HfZr3Pt4Pd8 (I4/mmm)

This crystal was built from HfPtPd2 (P4/mmm) by replacing 75% of the Hf by Zr in an ordered pattern.

Method
The geometry is from r2SCAN (VASP, 450 eV cutoff) under symmetry constraints. Values from PBEsol (Quantum ESPRESSO) and the machine-learned potential PET-OMAD-S follow a separate relaxation.

Computing times, on virtual CPUs of a shared Intel Xeon server
Method | k-points | One run
r2SCAN (VASP) | 6×6×6 | not given
r2SCAN (GPAW) | 6×6×6 | 14 min on 8 CPUs
PBEsol (Quantum ESPRESSO) | 6×6×6 | not given
PET-OMAD-S | n/a | under 1 s on 1 CPU
One run is the wall time to compute the 16-atom cell from scratch, at fixed geometry with those k-points, plus any analysis of its bands, orbitals and charges, which differs between methods.

The density of states is a broadened average over interpolated bands, and can be 20% or more from the value at the Fermi level itself.

Properties
Formation energy (eV/atom): r2SCAN gives −0.964, PBEsol gives −0.946, PET-OMAD-S gives −0.946
Volume per atom (Å³): r2SCAN gives 16.04, PBEsol gives 15.67, PET-OMAD-S gives 15.67
Bulk modulus (GPa): PET-OMAD-S gives 193
Density of states within 0.4 eV of E_F (states/eV per atom): r2SCAN gives 0.45, PBEsol gives 0.46

It has no band gap in r2SCAN.

Stability
At 0 K, PET-OMAD-S finds no imaginary vibration at the zone centre.

Structure
Tetragonal, I4/mmm (No. 139), with a = 7.959 Å, c = 8.102 Å
Pd 16n (0, 0.250, 0.250)
Zr 4c (0, 1/2, 0), 2a (0, 0, 0)
Hf 2b (0, 0, 1/2)
Pt 8h (0.251, 0.251, 0)